Relaxed structures: LaAlO3

In LaAlO3 at 9 GPa, every La atom was replaced by Ga, Y or In. Each began in the structure of LaAlO3, and the atoms and the lattice relaxed at 9 GPa within its symmetry.

GaAlO3 (Imma), at 9 GPa, relaxed in LDA (Quantum ESPRESSO):
{"group": "Imma", "cell": {"a": 5.076, "b": 7.252, "c": 4.667}, "sites": [["Al", "4b", 0, 0, 0.5], ["Ga", "4e", 0, 0.25, 0.9486], ["O", "4e", 0, 0.25, 0.3342], ["O", "8g", 0.25, 0.0819, 0.75]]}

YAlO3 (Imma), at 9 GPa, relaxed in LDA (Quantum ESPRESSO):
{"group": "Imma", "cell": {"a": 5.077, "b": 7.217, "c": 5.153}, "sites": [["Al", "4b", 0, 0, 0.5], ["O", "4e", 0, 0.25, 0.413], ["O", "8g", 0.25, 0.0477, 0.75], ["Y", "4e", 0, 0.25, 0.9889]]}

InAlO3 (Imma), at 9 GPa, relaxed in LDA (Quantum ESPRESSO):
{"group": "Imma", "cell": {"a": 5.135, "b": 7.29, "c": 4.975}, "sites": [["Al", "4b", 0, 0, 0.5], ["In", "4e", 0, 0.25, 0.9732], ["O", "4e", 0, 0.25, 0.3768], ["O", "8g", 0.25, 0.0653, 0.75]]}
